Computed properties of AgPb2GaS4 (Pmn21)

AgPb2GaS4 was modelled from AgCd2GaS4 (Pmn21) by replacing Cd by Pb.

VASP relaxed the cell in r2SCAN, with PBE PAW potentials (S, Ga_d, Ag, Pb_d), a 500 eV cutoff, Gaussian smearing of 0.1 eV. That geometry also served for the hybrid HSE06 (VASP). A copy was also relaxed with PBEsol (GPAW).

Computing times, on virtual CPUs of a shared Intel Xeon server
Method | k-points | One run
r2SCAN (VASP) | 4×5×5 | not given
r2SCAN (GPAW) | 4×5×5 | 30 min on 8 CPUs
PBEsol (GPAW) | 4×5×5 | 4 min on 8 CPUs
TASK (GPAW) | 4×5×5 | 18 min on 8 CPUs
HSE06 (VASP) | 2×3×3 | not given
One run is the wall time to compute the 16-atom cell from scratch, at fixed geometry with those k-points, plus any analysis of its bands, orbitals and charges, which differs between methods.

The cell's proportions changed by 33% as it relaxed. A machine-learned potential finds that this structure, once disturbed, distorts and gains at least 29 meV per atom. Spin-orbit coupling is left out of the properties listed below, though the crystal holds Pb. The formation energy's elemental references include the S8 molecule.

The crystal is orthorhombic (Pmn21). Its primitive cell in fractional coordinates:
a, b, c = 8.095, 8.683, 6.24 Å; α, β, γ = 90°, 90°, 90°
S 0 0.9104 0.3979
S 0.5 0.0896 0.8979
S 0 0.1416 0.8729
S 0.5 0.8584 0.3729
S 0.232 0.2918 0.406
S 0.268 0.7082 0.906
S 0.768 0.2918 0.406
S 0.732 0.7082 0.906
Ga 0 0.1618 0.5018
Ga 0.5 0.8382 0.0018
Ag 0 0.8517 0.9915
Ag 0.5 0.1483 0.4915
Pb 0.2341 0.6843 0.4718
Pb 0.2659 0.3157 0.9718
Pb 0.7659 0.6843 0.4718
Pb 0.7341 0.3157 0.9718

Property | r2SCAN | HSE06 | PBEsol
Band gap (eV) | 1.54 | 2.10 | 1.03
Formation energy (eV/atom) | −0.569 | n/a | −0.435
Volume per atom (Å³) | 27.41 | n/a | 26.38
Harmonic-mean electron mass (m_e) | 0.537 | n/a | 0.503
Harmonic-mean hole mass (m_e) | n/a | n/a | 0.75

In r2SCAN the valence edge is mainly S p and Ag d.

At 0 K, the machine-learned potential PET-MAD-S 1.6 finds it unstable against strain.